Sr3Pb3Nb4S16 (C2/m)

Sr3Pb3Nb4S16 was modelled from Ba3Pb3V4S16 (C2/m; itself made from Ba3V2O8 by substitution) by replacing V by Nb, then replacing Ba by Sr.

VASP relaxed the cell in PBEsol, with PBE PAW potentials (S, Sr_sv, Nb_sv, Pb_d), a 450 eV cutoff, Gaussian smearing of 0.02 eV. That geometry also served for the hybrid HSE06@PBE (GPAW). A copy was also relaxed with the machine-learned potential PET-OMAD-S.

Computing times, on virtual CPUs of a shared server
Method | k-points | One run
PBEsol (VASP) | 3×3×2 | not given
r2SCAN+rVV10 (VASP) | 3×3×2 | not given
HSE06@PBE (GPAW) | 2×2×1 | 2.5 min on 8 CPUs
PET-OMAD-S | n/a | under 1 s on 1 CPU
One run is the wall time to compute the 26-atom cell from scratch, at fixed geometry with those k-points, plus any analysis of its bands, orbitals and charges, which differs between methods.

A machine-learned potential finds that this structure, once disturbed, distorts and gains at least 38 meV per atom. Spin-orbit coupling is left out of the properties listed below, though the crystal holds Pb. The formation energy's elemental references include the S8 molecule.

The crystal is monoclinic, C2/m (No. 12), with a = 17.273 Å, b = 6.774 Å, c = 12.593 Å, β = 111.0°. Its sites are S 4i (0.0392, 0, 0.3862), 4i (0.4635, 0, 0.1598), 8j (0.3470, 0.231, 0.3452), 4i (0.8624, 0, 0.0977), 8j (0.1420, 0.232, 0.1452), 4i (0.3392, 0, 0.5869); Nb 4i (0.0975, 0, 0.7111), 4i (0.6010, 0, 0.2194); Sr 4i (0.1984, 0, 0.3657), 2d (0, 1/2, 1/2); Pb 4i (0.2995, 0, 0.1448), 2a (0, 0, 0).

Band gap (eV): PBEsol gives 1.52, HSE06@PBE gives 2.48
Formation energy (eV/atom): PBEsol gives −0.994, PET-OMAD-S gives −1.010
Volume per atom (Å³): PBEsol gives 26.46, PET-OMAD-S gives 26.36
Harmonic-mean electron mass (m_e): PBEsol gives 0.909

In PBEsol the gap is indirect; the valence edge is mainly S p; the conduction edge is mainly Nb d.

At 0 K, PET-OMAD-S finds it unstable, with imaginary vibration at the zone centre (down to 49i cm⁻¹).